Relaxed structures: CaTiO3

The crystal structure of CaTiO3 was changed from Pnma to I4/mcm or Pm-3m. The composition was held, and the atoms and the lattice relaxed within each structure's symmetry.

CaTiO3 (Pnma), relaxed in LDA+U (Quantum ESPRESSO):
{"group": "Pnma", "cell": {"a": 5.415, "b": 7.541, "c": 5.294}, "sites": [["Ca", "4c", 0.0479, 0.75, 0.9892], ["O", "4c", 0.023, 0.25, 0.5843], ["O", "8d", 0.2072, 0.0444, 0.2062], ["Ti", "4b", 0, 0, 0.5]]}

CaTiO3 (I4/mcm), unstable to distortion according to a learned potential, relaxed in PBEsol (VASP):
{"group": "I4/mcm", "cell": {"a": 5.345, "c": 7.763}, "sites": [["Ca", "4b", 0, 0.5, 0.25], ["O", "4a", 0, 0, 0.25], ["O", "8h", 0.1897, 0.3103, 0], ["Ti", "4c", 0, 0, 0]]}

CaTiO3 (Pm-3m), unstable to distortion according to a learned potential, relaxed in PBEsol (VASP):
{"group": "Pm-3m", "cell": {"a": 3.844}, "sites": [["Ca", "1b", 0.5, 0.5, 0.5], ["O", "3d", 0, 0, 0.5], ["Ti", "1a", 0, 0, 0]]}

CaTiO3 (Pm-3m), unstable to distortion according to a learned potential, relaxed in LDA+U (Quantum ESPRESSO):
{"group": "Pm-3m", "cell": {"a": 3.82}, "sites": [["Ca", "1b", 0.5, 0.5, 0.5], ["O", "3d", 0, 0, 0.5], ["Ti", "1a", 0, 0, 0]]}
